Relaxed structures: InB2As3

Hydrostatic pressure was applied to InB2As3. The atoms and the lattice relaxed at each pressure.

InB2As3 (P-6m2), at 1 GPa, relaxed in PBE+D3(BJ) (VASP):
{"group": "P-6m2", "cell": {"a": 3.4, "c": 21.474}, "sites": [["As", "1d", "1/3", "2/3", 0.5], ["As", "1e", "2/3", "1/3", 0], ["As", "2h", "1/3", "2/3", 0.1415], ["As", "2i", "2/3", "1/3", 0.3608], ["B", "1a", 0, 0, 0], ["B", "1b", 0, 0, 0.5], ["B", "2g", 0, 0, 0.335], ["In", "2g", 0, 0, 0.2289]]}

InB2As3 (P-6m2), at 2 GPa, relaxed in PBE+D3(BJ) (VASP):
{"group": "P-6m2", "cell": {"a": 3.389, "c": 21.217}, "sites": [["As", "1d", "1/3", "2/3", 0.5], ["As", "1e", "2/3", "1/3", 0], ["As", "2h", "1/3", "2/3", 0.1396], ["As", "2i", "2/3", "1/3", 0.3614], ["B", "1a", 0, 0, 0], ["B", "1b", 0, 0, 0.5], ["B", "2g", 0, 0, 0.3352], ["In", "2g", 0, 0, 0.2282]]}

InB2As3 (P-6m2), at 4 GPa, relaxed in PBE+D3(BJ) (VASP):
{"group": "P-6m2", "cell": {"a": 3.371, "c": 20.817}, "sites": [["As", "1d", "1/3", "2/3", 0.5], ["As", "1e", "2/3", "1/3", 0], ["As", "2h", "1/3", "2/3", 0.1368], ["As", "2i", "2/3", "1/3", 0.3624], ["B", "1a", 0, 0, 0], ["B", "1b", 0, 0, 0.5], ["B", "2g", 0, 0, 0.3356], ["In", "2g", 0, 0, 0.2271]]}
